Relaxed structures from a DFT study of interstitial Si in AlP (F-43m)

They can include metastable forms and reference structures, such as a clean host or a free molecule. Learned potentials proposed many of the starting structures, and made any amorphous part.

A periodic cell (Al27P27Si, charge +1, net moment 1 μB), relaxed in HSE06:
55
Lattice="-8.2175 0 8.2175 0 8.2175 8.2175 -8.2175 8.2175 0" pbc="T T T"
Al -8.198 10.856 2.8
P -3.994 3.908 4.008
P -6.843 6.803 4.135
P -9.571 9.486 4.151
Al -4.602 6.012 4.628
Al -10.911 10.861 5.528
Al -5.492 10.935 5.511
Al -8.223 13.646 5.5
Al -8.242 8.168 5.608
Si -6.446 6.205 6.454
P -6.908 4.038 6.918
P -9.63 6.776 6.922
P -4.12 6.819 6.865
P -12.342 9.55 6.874
P -6.861 9.586 6.88
P -9.588 12.278 6.873
Al -2.78 10.854 8.214
Al -5.484 13.648 8.235
Al -8.216 16.368 8.235
Al -8.3 5.383 8.316
Al -10.992 8.167 8.255
Al -5.588 8.171 8.265
Al -13.671 10.915 8.265
Al -8.244 10.907 8.261
Al -10.952 13.602 8.253
P -9.575 3.921 9.59
P -12.311 6.757 9.628
P -6.906 6.778 9.646
P -15.062 9.527 9.604
P -9.607 9.529 9.62
P -4.132 9.491 9.593
P -12.34 12.299 9.63
P -6.854 12.279 9.601
P -9.597 15.017 9.616
Al -10.866 5.331 10.883
Al -5.515 10.86 10.929
Al -13.634 8.197 10.954
Al -8.241 8.168 11.007
Al -10.961 10.912 10.976
Al -8.237 13.596 10.967
Al -13.723 13.656 11.001
Al -10.977 16.369 10.995
P -9.615 6.761 12.329
P -6.859 9.545 12.359
P -12.338 9.573 12.358
P -15.08 12.276 12.354
P -9.62 12.299 12.355
P -12.346 15.015 12.359
Al -10.932 8.201 13.659
Al -8.249 10.915 13.683
Al -10.988 13.657 13.74
Al -13.708 16.385 13.725
P -9.577 9.53 15.078
P -12.337 12.276 15.098
P -15.074 15.011 15.085

A periodic cell (Al27P27Si), relaxed in HSE06:
55
Lattice="-8.2175 0 8.2175 0 8.2175 8.2175 -8.2175 8.2175 0" pbc="T T T"
Al -0.025 2.684 2.706
P -4.115 4.117 4.1
P -6.864 6.863 4.115
P -9.614 9.55 4.083
Al -2.756 2.71 5.435
Al -8.219 2.762 5.467
Al -5.493 5.449 5.47
Al -13.704 8.223 5.505
Al -8.24 8.221 5.495
Al -5.452 10.897 5.501
P -6.87 4.134 6.848
P -9.517 12.206 6.762
P -9.607 6.85 6.857
P -4.138 6.875 6.854
P -6.828 9.544 6.873
P -12.331 9.611 6.853
Al -1.809 6.179 7.28
Al -5.519 2.737 8.191
Al -10.968 2.766 8.226
Al -8.249 5.482 8.235
Al -10.972 8.226 8.223
Al -8.186 10.93 8.222
Al -5.507 8.199 8.327
Si -3.664 6.217 9.125
P -15.078 9.558 9.55
P -9.599 4.105 9.598
P -12.337 6.849 9.587
P -6.902 6.822 9.638
P -9.605 9.615 9.581
P -4.126 9.633 9.598
P -12.4 12.287 9.64
P -6.852 12.337 9.58
P -9.599 15.114 9.602
Al -10.955 5.489 10.95
Al -13.693 8.224 10.955
Al -8.255 8.225 10.953
Al -2.849 8.206 10.98
Al -10.947 10.953 10.989
Al -5.505 10.963 10.971
Al -13.769 13.653 11.02
Al -8.221 13.674 10.956
P -9.545 6.806 12.312
P -6.865 9.582 12.332
P -15.052 12.198 12.307
P -9.601 12.353 12.332
P -12.287 9.546 12.353
P -12.385 15.043 12.367
Al -16.365 13.598 13.617
Al -10.84 8.187 13.725
Al -10.984 13.7 13.717
P -15.071 15.029 15.019
P -9.586 9.664 15.067
P -12.344 12.321 15.071
Al -8.237 8.204 16.333
Al -13.701 13.708 16.422

A periodic cell (Al27P27Si, charge -1, net moment 1 μB), relaxed in HSE06:
55
Lattice="-8.2175 0 8.2175 0 8.2175 8.2175 -8.2175 8.2175 0" pbc="T T T"
Si -0.621 1.904 1.71
Al -2.62 0.056 2.647
Al -5.445 2.732 2.727
Al -2.552 5.302 2.889
Al -0.644 3.391 3.6
P -6.851 6.873 4.07
P -4.116 4.069 4.153
P -9.724 9.487 4.351
Al -5.469 5.497 5.432
Al -13.621 8.176 5.454
Al -8.181 8.193 5.528
Al -11.001 10.955 5.592
P -6.817 4.1 6.766
P -9.565 6.82 6.844
P -4.064 6.84 6.808
P -6.805 9.592 6.846
P -9.548 12.342 6.845
P -12.324 9.531 6.909
Al -5.442 2.761 8.15
Al -8.128 5.483 8.133
Al -13.58 5.445 8.222
Al -5.426 8.207 8.192
Al -8.192 10.96 8.205
Al -10.918 13.684 8.208
Al -10.932 8.156 8.251
P -9.5 4.114 9.425
P -14.955 9.51 9.392
P -6.802 6.845 9.549
P -9.514 15.051 9.525
P -9.547 9.571 9.563
P -4.09 9.591 9.565
P -12.303 12.323 9.559
P -6.792 12.32 9.559
P -12.199 6.736 9.672
Al -13.657 8.171 10.901
Al -8.17 8.213 10.931
Al -10.929 10.942 10.919
Al -13.631 13.722 10.933
Al -8.183 13.678 10.911
P -9.509 6.874 12.321
P -12.33 9.581 12.27
P -6.778 9.553 12.296
P -9.555 12.319 12.285
P -14.937 12.37 12.332
P -12.232 15.085 12.268
Al -10.936 8.207 13.609
Al -8.176 10.923 13.618
Al -13.649 10.949 13.687
Al -16.371 13.684 13.668
Al -10.932 13.673 13.67
P -9.521 9.521 14.941
P -14.952 14.986 15.02
P -12.244 12.267 15.064
Al -16.355 16.353 16.293
Al -10.848 10.834 16.388

A periodic cell (Al27P27Si, charge +3, net moment 1 μB), relaxed in HSE06:
55
Lattice="-8.2175 0 8.2175 0 8.2175 8.2175 -8.2175 8.2175 0" pbc="T T T"
Al -5.504 2.79 2.817
Al -8.105 5.402 2.797
Al -10.912 8.236 2.884
P -4.043 4.112 4.107
P -6.799 6.872 4.099
P -9.512 9.607 4.132
Al -8.08 2.784 5.411
Al -5.501 5.4 5.413
Al -10.896 5.489 5.497
Al -13.621 8.249 5.488
Al -8.178 8.202 5.493
Al -10.908 10.954 5.482
P -4.069 6.84 6.841
P -12.248 9.588 6.847
P -6.824 9.613 6.824
P -9.514 12.315 6.83
P -6.798 4.107 6.867
P -9.539 6.855 6.852
Al -10.898 2.858 8.239
Al -13.63 5.492 8.239
Al -8.175 5.493 8.204
Si -16.264 8.228 8.209
Al -10.9 8.211 8.221
Al -5.596 8.218 8.219
Al -2.762 8.213 8.225
Al -13.619 10.945 8.179
Al -8.177 10.946 8.227
Al -10.914 13.545 8.203
P -9.487 15.117 9.54
P -9.51 4.135 9.6
P -12.259 6.84 9.588
P -6.825 6.829 9.609
P -15.027 9.573 9.554
P -9.533 9.582 9.576
P -4.072 9.59 9.588
P -12.293 12.302 9.614
P -6.792 12.328 9.565
Al -13.623 8.184 10.939
Al -8.178 8.225 10.944
Al -10.886 10.935 10.94
Al -10.903 5.479 10.954
Al -16.398 10.965 10.961
Al -13.645 13.701 10.96
P -9.512 6.831 12.309
P -12.3 9.616 12.306
P -6.795 9.562 12.326
P -15 12.327 12.317
P -9.563 12.322 12.33
P -12.291 15.05 12.352
Al -10.91 8.196 13.553
Al -13.654 10.965 13.697
Al -16.384 13.687 13.683
P -9.482 9.533 15.108
P -12.292 12.342 15.052
P -15.03 15.109 15.081

A periodic cell (Al27P27Si, charge -2), relaxed in HSE06:
55
Lattice="-8.2175 0 8.2175 0 8.2175 8.2175 -8.2175 8.2175 0" pbc="T T T"
Al -2.742 2.728 0.017
Al -5.489 2.72 2.782
Al -2.759 5.461 2.752
Al -5.519 8.09 2.819
Al -10.943 8.193 2.765
P -9.443 9.588 3.966
P -4.109 4.119 4.114
P -6.865 6.725 4.208
Al -2.506 2.807 5.249
Al -8.243 2.728 5.527
Al -5.497 5.429 5.532
Al -10.981 5.532 5.507
Al -8.253 8.182 5.47
Al -2.75 8.231 5.491
Al -5.497 10.945 5.479
Al -8.213 13.696 5.509
Al -13.735 8.346 5.73
P -12.038 9.745 6.542
P -6.881 9.575 6.843
P -9.585 12.343 6.843
P -6.919 4.159 6.885
P -4.124 6.85 6.858
P -9.706 6.965 6.906
Al -5.174 2.99 7.899
Al -8.277 5.59 8.199
Al -5.494 8.228 8.228
Al -8.264 10.934 8.223
Al -11.004 13.655 8.229
Al -11.272 8.362 8.283
Al -5.517 13.635 8.258
Al -8.285 16.328 8.268
P -13.869 9.157 8.458
P -9.621 4.187 9.551
P -12.353 6.742 9.646
P -6.884 6.903 9.617
P -9.664 9.591 9.589
P -4.111 9.578 9.616
P -6.899 12.28 9.631
P -12.357 12.378 9.637
P -9.679 14.954 9.598
Si -15.46 9.299 10.003
Al -8.182 2.96 10.926
Al -5.46 5.583 10.998
Al -8.27 8.258 10.994
Al -11.016 10.94 10.974
Al -8.268 13.664 11.006
P -9.605 6.839 12.348
P -12.369 9.553 12.338
P -6.864 9.59 12.388
P -9.649 12.306 12.378
P -15.025 12.413 12.36
P -12.375 15.171 12.422
P -9.595 9.557 15.106
P -12.336 12.316 15.073
P -15.104 14.996 15.1

A periodic cell (Al27P27Si, charge +4), relaxed in DD-RSH-CAM:
55
Lattice="-8.2175 0 8.2175 0 8.2175 8.2175 -8.2175 8.2175 0" pbc="T T T"
Al -5.512 2.806 2.82
Al -8.087 5.382 2.832
Al -10.891 8.261 2.898
P -4.025 4.099 4.111
P -6.806 6.883 4.114
P -9.492 9.621 4.137
Al -8.1 2.817 5.393
Al -5.515 5.383 5.397
Al -10.906 5.508 5.5
Al -8.187 8.206 5.509
Al -13.624 8.25 5.495
Al -10.908 10.935 5.498
P -4.071 6.844 6.843
P -6.82 9.622 6.812
P -9.503 12.302 6.819
P -6.812 4.102 6.882
P -9.543 6.852 6.855
P -12.256 9.578 6.857
Al -8.184 5.503 8.212
Si -16.255 8.219 8.225
Al -10.895 8.211 8.219
Al -5.613 8.22 8.206
Al -2.763 8.214 8.221
Al -13.619 10.939 8.182
Al -8.19 10.924 8.223
Al -10.9 13.536 8.176
Al -10.907 2.902 8.258
Al -13.623 5.489 8.259
P -9.467 15.12 9.526
P -9.5 4.138 9.618
P -6.816 6.829 9.607
P -12.254 6.851 9.584
P -15.026 9.56 9.565
P -9.544 9.579 9.58
P -4.069 9.584 9.583
P -12.289 12.319 9.601
P -6.808 12.318 9.554
Al -10.911 5.484 10.947
Al -13.618 8.173 10.945
Al -8.188 8.218 10.93
Al -10.901 10.93 10.926
Al -16.38 10.971 10.968
Al -13.64 13.705 10.954
P -9.511 6.822 12.3
P -12.301 9.614 12.308
P -6.812 9.553 12.328
P -14.998 12.347 12.323
P -9.595 12.327 12.326
P -12.288 15.062 12.337
Al -10.915 8.178 13.532
Al -13.653 10.97 13.688
Al -16.389 13.694 13.69
P -12.298 12.349 15.045
P -9.486 9.518 15.131
P -15.029 15.097 15.103

A periodic cell (Al27P27Si, charge +2), relaxed in DD-RSH-CAM:
55
Lattice="-8.2175 0 8.2175 0 8.2175 8.2175 -8.2175 8.2175 0" pbc="T T T"
Al -0.012 0.011 0.016
Al -2.734 2.73 0.02
Al -5.513 5.508 0.025
Al -2.732 0.011 2.736
Al -0.014 2.73 2.738
Al -8.22 5.507 2.735
Al -5.513 8.22 2.734
Al -5.483 2.758 2.762
Al -2.756 5.486 2.759
P -4.121 4.128 4.123
P -6.858 6.859 4.127
P -9.608 9.608 4.122
Al -5.508 0.014 5.512
Al -8.223 2.733 5.509
Al -2.759 2.758 5.486
Al -5.486 5.486 5.489
Al -0.018 5.507 5.517
Al -8.238 8.23 5.454
Al -2.73 8.221 5.516
Al -10.85 5.599 5.606
Al -5.618 10.829 5.626
P -6.861 4.13 6.863
P -9.542 6.929 6.924
P -4.125 6.861 6.861
P -6.941 9.527 6.941
P -12.339 9.607 6.854
P -9.609 12.341 6.853
Al -5.506 2.733 8.226
Al -8.231 5.458 8.233
Al -2.731 5.507 8.224
Al -11.008 8.234 8.23
Al -5.453 8.229 8.24
Al -8.235 11.009 8.236
P -6.922 6.926 9.546
P -9.533 9.537 9.535
P -9.599 4.128 9.603
P -12.336 6.859 9.605
P -15.079 9.6 9.598
P -4.121 9.605 9.609
P -12.326 12.332 9.628
P -6.852 12.34 9.611
P -9.594 15.081 9.597
Al -5.599 5.6 10.853
Al -10.851 10.85 10.855
Al -8.228 8.233 11.011
P -9.602 6.858 12.34
P -12.342 9.63 12.343
P -6.853 9.607 12.341
P -9.627 12.335 12.331
P -12.338 15.05 12.345
P -15.043 12.33 12.359
Si -12.354 12.309 12.36
P -12.354 12.334 15.049
P -9.595 9.6 15.083
P -15.081 15.083 15.086

A periodic cell (Al27P27Si, charge +1, net moment 1 μB), relaxed in DD-RSH-CAM:
55
Lattice="-8.2175 0 8.2175 0 8.2175 8.2175 -8.2175 8.2175 0" pbc="T T T"
Al -8.198 10.856 2.8
P -3.993 3.907 4.007
P -6.843 6.804 4.136
P -9.572 9.486 4.15
Al -4.601 6.011 4.628
Al -10.911 10.861 5.529
Al -5.492 10.935 5.511
Al -8.224 13.646 5.499
Al -8.243 8.168 5.608
Si -6.447 6.205 6.456
P -6.907 4.038 6.917
P -9.629 6.776 6.922
P -4.121 6.82 6.865
P -12.342 9.55 6.874
P -6.861 9.586 6.88
P -9.587 12.278 6.873
Al -2.78 10.854 8.213
Al -5.484 13.648 8.235
Al -8.216 16.368 8.235
Al -8.3 5.382 8.317
Al -10.992 8.166 8.255
Al -5.588 8.172 8.265
Al -13.671 10.915 8.265
Al -8.244 10.906 8.261
Al -10.952 13.602 8.252
P -9.575 3.92 9.589
P -12.311 6.757 9.629
P -6.906 6.777 9.645
P -15.062 9.528 9.603
P -9.607 9.528 9.62
P -4.131 9.492 9.593
P -12.34 12.299 9.63
P -6.854 12.279 9.6
P -9.598 15.017 9.616
Al -10.866 5.33 10.883
Al -5.515 10.861 10.929
Al -13.634 8.197 10.953
Al -8.241 8.167 11.007
Al -10.961 10.912 10.976
Al -8.237 13.595 10.968
Al -13.723 13.656 11.001
Al -10.977 16.369 10.995
P -9.616 6.761 12.329
P -6.859 9.545 12.359
P -12.338 9.573 12.358
P -15.08 12.276 12.354
P -9.621 12.299 12.355
P -12.346 15.015 12.359
Al -10.932 8.201 13.66
Al -8.249 10.915 13.683
Al -10.988 13.657 13.74
Al -13.708 16.385 13.725
P -9.576 9.53 15.079
P -12.337 12.276 15.098
P -15.074 15.011 15.085

A periodic cell (Al27P27Si), relaxed in DD-RSH-CAM:
55
Lattice="-8.2175 0 8.2175 0 8.2175 8.2175 -8.2175 8.2175 0" pbc="T T T"
Al -0.025 2.684 2.706
P -4.115 4.117 4.099
P -6.865 6.863 4.115
P -9.614 9.551 4.083
Al -2.756 2.71 5.435
Al -8.219 2.761 5.468
Al -5.492 5.449 5.471
Al -13.705 8.222 5.505
Al -8.241 8.221 5.495
Al -5.452 10.897 5.502
P -6.87 4.134 6.848
P -9.517 12.205 6.763
P -9.607 6.851 6.857
P -4.136 6.875 6.855
P -6.828 9.544 6.872
P -12.332 9.611 6.852
Al -1.807 6.179 7.279
Al -5.519 2.737 8.191
Al -10.968 2.766 8.225
Al -8.249 5.482 8.235
Al -10.972 8.226 8.223
Al -8.186 10.93 8.223
Al -5.507 8.199 8.327
Si -3.664 6.217 9.126
P -9.6 4.105 9.598
P -12.337 6.85 9.587
P -6.901 6.822 9.638
P -15.078 9.559 9.551
P -9.605 9.616 9.581
P -4.126 9.632 9.598
P -12.4 12.287 9.64
P -6.851 12.337 9.58
P -9.6 15.115 9.601
Al -10.955 5.49 10.951
Al -13.693 8.223 10.955
Al -8.255 8.224 10.953
Al -2.849 8.207 10.98
Al -10.947 10.954 10.989
Al -5.505 10.962 10.971
Al -13.769 13.652 11.02
Al -8.222 13.673 10.956
P -9.544 6.805 12.314
P -6.866 9.581 12.332
P -15.051 12.198 12.307
P -9.601 12.353 12.332
P -12.288 9.547 12.353
P -12.385 15.043 12.366
Al -16.365 13.595 13.617
Al -10.841 8.188 13.723
Al -10.984 13.7 13.717
P -15.073 15.029 15.018
P -9.587 9.662 15.068
P -12.344 12.321 15.071
Al -8.235 8.205 16.335
Al -13.702 13.709 16.422

A periodic cell (Al27P27Si, charge -1, net moment 1 μB), relaxed in DD-RSH-CAM:
55
Lattice="-8.2175 0 8.2175 0 8.2175 8.2175 -8.2175 8.2175 0" pbc="T T T"
Si -0.622 1.9 1.711
Al -2.624 0.053 2.646
Al -5.446 2.732 2.727
Al -2.555 5.305 2.888
Al -0.643 3.394 3.602
P -6.851 6.873 4.069
P -4.114 4.069 4.152
P -9.723 9.487 4.344
Al -5.469 5.496 5.432
Al -13.621 8.177 5.454
Al -8.181 8.193 5.527
Al -11 10.954 5.591
P -6.817 4.1 6.766
P -9.564 6.821 6.844
P -4.063 6.84 6.808
P -6.805 9.592 6.846
P -9.548 12.342 6.843
P -12.323 9.531 6.909
Al -5.442 2.761 8.15
Al -8.128 5.481 8.134
Al -13.581 5.445 8.222
Al -5.426 8.206 8.192
Al -8.192 10.96 8.205
Al -10.918 13.684 8.208
Al -10.931 8.157 8.25
P -9.5 4.111 9.429
P -14.956 9.51 9.393
P -6.803 6.845 9.549
P -9.513 15.052 9.524
P -9.547 9.572 9.563
P -4.091 9.592 9.564
P -12.303 12.323 9.559
P -6.792 12.32 9.559
P -12.199 6.737 9.671
Al -13.657 8.171 10.902
Al -8.17 8.214 10.932
Al -10.929 10.942 10.919
Al -13.631 13.722 10.931
Al -8.183 13.677 10.911
P -9.508 6.873 12.322
P -12.33 9.582 12.271
P -6.778 9.554 12.296
P -9.556 12.319 12.285
P -14.937 12.371 12.331
P -12.233 15.084 12.27
Al -10.935 8.208 13.609
Al -8.176 10.922 13.618
Al -13.649 10.949 13.687
Al -16.369 13.685 13.669
Al -10.932 13.672 13.671
P -9.521 9.522 14.943
P -14.951 14.986 15.02
P -12.245 12.267 15.065
Al -16.353 16.352 16.292
Al -10.85 10.835 16.388

A periodic cell (Al27P27Si, charge -2), relaxed in DD-RSH-CAM:
55
Lattice="-8.2175 0 8.2175 0 8.2175 8.2175 -8.2175 8.2175 0" pbc="T T T"
Al -2.742 2.727 0.017
Al -5.488 2.721 2.782
Al -2.76 5.46 2.752
Al -5.515 8.091 2.819
Al -10.942 8.192 2.764
P -9.441 9.589 3.965
P -4.109 4.118 4.116
P -6.863 6.726 4.206
Al -2.507 2.804 5.251
Al -8.243 2.728 5.526
Al -5.498 5.429 5.533
Al -10.981 5.531 5.507
Al -8.252 8.182 5.469
Al -2.749 8.23 5.49
Al -5.497 10.944 5.48
Al -8.213 13.695 5.511
Al -13.736 8.345 5.727
P -12.042 9.743 6.545
P -6.882 9.575 6.843
P -9.587 12.342 6.843
P -6.92 4.158 6.886
P -4.124 6.85 6.858
P -9.706 6.966 6.905
Al -5.178 2.988 7.903
Al -8.277 5.59 8.199
Al -5.493 8.227 8.228
Al -8.264 10.934 8.222
Al -11.005 13.655 8.23
Al -11.269 8.361 8.284
Al -5.516 13.634 8.257
Al -8.285 16.328 8.265
P -13.869 9.153 8.458
P -9.622 4.188 9.55
P -12.353 6.743 9.645
P -6.884 6.903 9.617
P -9.663 9.592 9.589
P -4.111 9.577 9.616
P -6.899 12.28 9.631
P -12.357 12.377 9.638
P -9.677 14.955 9.597
Si -15.46 9.3 10.003
Al -8.183 2.964 10.926
Al -5.46 5.583 10.998
Al -8.27 8.258 10.994
Al -11.015 10.94 10.974
Al -8.267 13.664 11.006
P -9.605 6.838 12.348
P -12.369 9.554 12.338
P -6.864 9.59 12.387
P -9.649 12.307 12.378
P -15.025 12.414 12.361
P -12.374 15.172 12.422
P -9.595 9.558 15.105
P -12.336 12.316 15.073
P -15.103 14.997 15.1

A periodic cell (Al27P27Si, charge +3, net moment 1 μB), relaxed in DD-RSH-CAM:
55
Lattice="-8.2175 0 8.2175 0 8.2175 8.2175 -8.2175 8.2175 0" pbc="T T T"
Al -5.504 2.79 2.817
Al -8.103 5.401 2.799
Al -10.911 8.236 2.882
P -4.042 4.112 4.107
P -6.799 6.873 4.099
P -9.511 9.607 4.133
Al -8.08 2.785 5.41
Al -5.502 5.399 5.412
Al -10.896 5.489 5.497
Al -13.622 8.249 5.489
Al -8.178 8.202 5.494
Al -10.908 10.954 5.482
P -4.069 6.84 6.841
P -12.248 9.588 6.847
P -6.824 9.613 6.824
P -9.514 12.314 6.829
P -6.798 4.107 6.868
P -9.54 6.855 6.853
Al -10.897 2.857 8.24
Al -13.631 5.492 8.24
Al -8.175 5.493 8.204
Si -16.265 8.228 8.21
Al -10.9 8.211 8.221
Al -5.594 8.218 8.218
Al -2.762 8.213 8.225
Al -13.619 10.945 8.179
Al -8.178 10.946 8.227
Al -10.914 13.546 8.202
P -9.485 15.116 9.54
P -9.51 4.135 9.6
P -12.259 6.84 9.588
P -6.824 6.83 9.609
P -15.027 9.574 9.554
P -9.533 9.582 9.576
P -4.072 9.591 9.587
P -12.293 12.303 9.614
P -6.792 12.328 9.564
Al -13.623 8.184 10.938
Al -8.178 8.225 10.944
Al -10.887 10.934 10.94
Al -10.903 5.479 10.954
Al -16.399 10.965 10.961
Al -13.645 13.702 10.959
P -9.512 6.832 12.308
P -12.3 9.617 12.306
P -6.795 9.562 12.326
P -15 12.327 12.317
P -9.564 12.322 12.33
P -12.291 15.05 12.352
Al -10.91 8.195 13.554
Al -13.654 10.965 13.697
Al -16.385 13.687 13.683
P -9.482 9.533 15.108
P -12.293 12.343 15.052
P -15.031 15.109 15.082

A periodic cell (Al27P27Si, charge +2), relaxed in HSE06:
55
Lattice="-8.2175 0 8.2175 0 8.2175 8.2175 -8.2175 8.2175 0" pbc="T T T"
P -4.04 4.029 4.013
P -9.651 9.642 4.033
P -6.829 6.838 4.123
Al -5.365 5.322 5.336
Al -8.35 8.307 5.354
Al -0.009 5.469 5.473
Al -10.964 10.942 5.501
P -6.859 4.12 6.836
Si -6.84 6.804 6.816
P -4.156 6.837 6.806
P -6.853 9.542 6.827
P -12.344 9.575 6.829
P -9.597 12.319 6.838
P -9.577 6.833 6.855
Al -10.983 8.223 8.225
Al -0.012 8.195 8.197
Al -13.685 10.934 8.226
Al -8.246 10.941 8.22
Al -10.973 13.666 8.218
Al -5.502 13.686 8.194
Al -8.345 5.348 8.319
Al -5.383 8.308 8.325
P -9.665 4.037 9.636
P -12.352 6.835 9.559
P -6.88 6.831 9.55
P -15.085 9.572 9.564
P -9.604 9.577 9.575
P -4.058 9.643 9.624
P -12.334 12.313 9.578
P -6.866 12.321 9.569
P -9.603 15.055 9.575
Al -10.963 5.511 10.933
Al -13.68 8.23 10.925
Al -10.968 10.939 10.941
Al -5.526 10.945 10.936
Al -16.405 10.951 10.94
Al -13.693 13.666 10.945
Al -8.244 13.667 10.948
Al -10.969 16.391 10.944
Al -8.252 8.225 10.954
P -9.589 6.836 12.321
P -12.336 9.581 12.308
P -6.856 9.576 12.315
P -15.079 12.325 12.318
P -9.607 12.313 12.308
P -12.338 15.057 12.31
Al -10.955 8.228 13.654
Al -5.495 8.197 13.685
Al -8.25 10.937 13.659
Al -13.689 10.951 13.66
Al -10.97 13.669 13.668
P -12.346 12.325 15.046
P -15.08 15.057 15.049
P -9.594 9.574 15.052
Al -10.968 10.953 16.377

A periodic cell (Al27P27Si, charge +2), relaxed in DD-RSH-CAM:
55
Lattice="-8.2175 0 8.2175 0 8.2175 8.2175 -8.2175 8.2175 0" pbc="T T T"
P -4.039 4.029 4.012
P -9.651 9.643 4.033
P -6.828 6.839 4.123
Al -5.365 5.322 5.336
Al -8.35 8.307 5.354
Al -0.009 5.469 5.473
Al -10.964 10.942 5.501
P -6.859 4.12 6.836
Si -6.841 6.804 6.817
P -4.157 6.837 6.806
P -6.852 9.542 6.827
P -12.344 9.575 6.829
P -9.597 12.319 6.838
P -9.577 6.833 6.856
Al -10.982 8.223 8.225
Al -0.012 8.195 8.197
Al -13.685 10.934 8.226
Al -8.246 10.94 8.22
Al -10.973 13.666 8.217
Al -5.502 13.686 8.194
Al -8.345 5.347 8.319
Al -5.382 8.308 8.325
P -6.88 6.831 9.55
P -9.665 4.037 9.637
P -12.353 6.835 9.558
P -15.086 9.572 9.563
P -9.604 9.578 9.575
P -4.058 9.644 9.624
P -12.334 12.313 9.578
P -6.866 12.321 9.569
P -9.603 15.055 9.575
Al -10.963 5.511 10.933
Al -13.68 8.23 10.925
Al -10.968 10.939 10.941
Al -5.526 10.945 10.936
Al -16.405 10.951 10.94
Al -13.693 13.665 10.944
Al -8.244 13.667 10.948
Al -10.969 16.391 10.944
Al -8.252 8.225 10.954
P -9.589 6.836 12.321
P -12.336 9.581 12.308
P -6.856 9.576 12.315
P -15.079 12.325 12.318
P -9.607 12.313 12.307
P -12.338 15.057 12.31
Al -10.955 8.228 13.654
Al -5.495 8.197 13.685
Al -8.25 10.937 13.659
Al -13.689 10.95 13.66
Al -10.969 13.669 13.668
P -12.346 12.325 15.046
P -15.08 15.057 15.049
P -9.594 9.574 15.052
Al -10.968 10.954 16.377

A periodic cell (Al27P27Si, charge +1, atomic moments summing to 0.3 μB), relaxed in r2SCAN:
55
Lattice="-8.2175 0 8.2175 0 8.2175 8.2175 -8.2175 8.2175 0" pbc="T T T"
Al -0.041 2.717 2.7
Al -2.8 5.473 2.721
Al -5.57 8.21 2.706
P -4.16 4.119 4.091
P -6.895 6.854 4.09
P -9.63 9.602 4.079
Al -2.788 2.748 5.449
Al -8.312 8.176 5.435
Al -5.529 5.476 5.457
Al -0.049 5.509 5.494
Al -2.756 8.195 5.517
Al -4.941 10.078 6.321
P -6.908 4.128 6.824
P -9.703 6.843 6.804
P -4.198 6.871 6.839
P -12.379 9.611 6.814
P -9.639 12.34 6.812
P -7.045 9.485 6.944
Al -5.522 2.762 8.169
Al -8.317 5.475 8.159
Al -2.782 5.501 8.169
Al -11.034 8.232 8.184
Al -0.037 8.221 8.2
Al -2.766 10.889 8.203
Al -8.314 10.991 8.24
Al -5.585 13.719 8.219
Al -5.615 8.133 8.281
P -12.393 12.374 9.518
P -9.649 4.104 9.557
P -7.017 6.836 9.594
P -12.381 6.854 9.57
P -15.098 9.606 9.551
P -9.689 9.609 9.561
P -4.206 9.581 9.55
P -6.893 12.327 9.576
P -9.637 15.084 9.556
Al -5.562 5.543 10.871
Al -2.786 8.247 10.914
Al -8.322 8.258 10.948
Al -10.999 11.059 10.905
Al -8.251 13.72 10.914
Al -5.527 10.962 10.95
P -9.646 6.844 12.308
P -12.342 9.595 12.298
P -6.906 9.597 12.294
P -9.591 12.347 12.28
P -15.131 12.367 12.295
P -12.402 15.121 12.264
Si -12.956 11.919 12.721
Al -11.009 13.713 13.565
Al -5.522 8.256 13.659
Al -8.241 10.976 13.657
P -9.595 9.6 15.028
P -12.393 12.334 15.039
P -15.097 15.096 15.036

A periodic cell (Al27P27Si, charge +1, atomic moments summing to 0.3 μB), relaxed in r2SCAN:
55
Lattice="-8.2175 0 8.2175 0 8.2175 8.2175 -8.2175 8.2175 0" pbc="T T T"
Al -8.257 10.854 2.738
Al -2.746 5.429 2.754
Al -5.476 8.153 2.756
P -4.114 4.061 4.123
P -6.857 6.801 4.137
P -9.614 9.486 4.11
Al -5.499 5.377 5.489
Al -8.237 8.154 5.516
Al -10.991 10.86 5.451
Al -5.462 10.857 5.536
P -9.476 12.126 6.75
P -6.88 4.081 6.878
P -9.606 6.798 6.879
P -4.102 6.801 6.872
P -12.337 9.546 6.88
P -6.827 9.482 6.893
Al -1.865 6.01 7.37
Al -5.509 2.696 8.206
Al -10.968 8.168 8.245
Al -5.482 13.644 8.239
Al -8.25 5.439 8.261
Al -8.172 10.86 8.265
Al -2.753 10.936 8.25
Al -5.497 8.16 8.351
Si -3.706 6.2 9.192
P -9.597 4.056 9.619
P -12.334 6.795 9.606
P -15.058 9.528 9.598
P -9.603 9.55 9.611
P -4.123 9.588 9.62
P -6.85 12.278 9.611
P -9.596 15.032 9.603
P -6.897 6.778 9.663
P -12.386 12.252 9.659
Al -8.255 8.171 10.995
Al -2.852 8.164 10.997
Al -10.931 10.912 11.005
Al -5.504 10.91 11
Al -8.211 13.601 10.994
Al -13.773 13.608 11.053
P -12.321 9.525 12.346
P -15.055 12.15 12.329
P -9.574 6.758 12.362
P -6.869 9.533 12.358
P -9.602 12.298 12.368
P -12.384 14.998 12.392
Al -16.351 13.555 13.629
Al -10.891 8.194 13.696
Al -8.223 10.915 13.715
Al -10.983 13.654 13.741
Al -13.721 16.39 13.746
P -9.598 9.576 15.097
P -12.342 12.274 15.092
P -15.088 14.98 15.07
Al -16.413 16.416 16.396
